InBSbAs (R3m)

InBSbAs was built from InGaPAs (R3m; itself made from Ga2PAs by substitution) by replacing P by Sb, then replacing Ga by B.

We optimised the atoms and lattice with plane-wave PBE in our DFT code, keeping the symmetry. For comparison we relaxed it with the machine-learned potential PET-MAD-S 1.6 and r2SCAN (our DFT code).

Computing times, on virtual CPUs of a shared Intel Xeon (Granite Rapids) server
Method | k-points | One run
PBE (our DFT code) | 9×9×9 | 48 s on 1 CPU
r2SCAN (our DFT code) | 9×9×9 | 61 s on 1 CPU
PET-MAD-S 1.6 | n/a | under 1 s on 1 CPU
One run is the wall time to compute the 4-atom cell from scratch, at fixed geometry with those k-points, plus any analysis of its bands, orbitals and charges, which differs between methods.

An atom moved by 1.0 Å as the cell relaxed, so its bonds may not be those that it was built with. The cell's proportions changed by 64% as it relaxed. A machine-learned potential finds that this structure, once disturbed, distorts and gains at least 25 meV per atom. The density of states is a broadened average over interpolated bands, and can be 20% or more from the value at the Fermi level itself. The Fermi velocity is from interpolated bands, which at times puts it 10 to 20% too low.

The crystal is trigonal (R3m). Its primitive cell in POSCAR format:
InBSbAs
1.0
1.6717 0.9651 9.0128
-1.6717 0.9651 9.0128
0 -1.9303 9.0128
Sb B As In
1 1 1 1
Direct
0.4172 0.4172 0.4172
0.5036 0.5036 0.5036
0.8616 0.8616 0.8616
0.9675 0.9675 0.9675

Formation energy (eV/atom): PBE gives 0.136, PET-MAD-S 1.6 gives 0.100, r2SCAN gives 0.106
Volume per atom (Å³): PBE gives 21.81, PET-MAD-S 1.6 gives 22.26, r2SCAN gives 21.85
Density of states at E_F (states/eV per atom): PBE gives 0.37, r2SCAN gives 0.30
Highest phonon at Γ (cm⁻¹): PBE gives 676, PET-MAD-S 1.6 gives 644, r2SCAN gives 699
Mean Fermi velocity (10⁵ m/s): PBE gives 11.1, r2SCAN gives 11.6

It has no band gap in PBE. With 12×12×12 k-points in place of 9×9×9, PBE gives a mean Fermi velocity of 9.3 × 10⁵ m/s.

At 0 K, PBE finds almost no stiffness against one strain, though PBE in the program GPAW finds no imaginary vibration at the zone centre. In PBE it is unstable against its elements.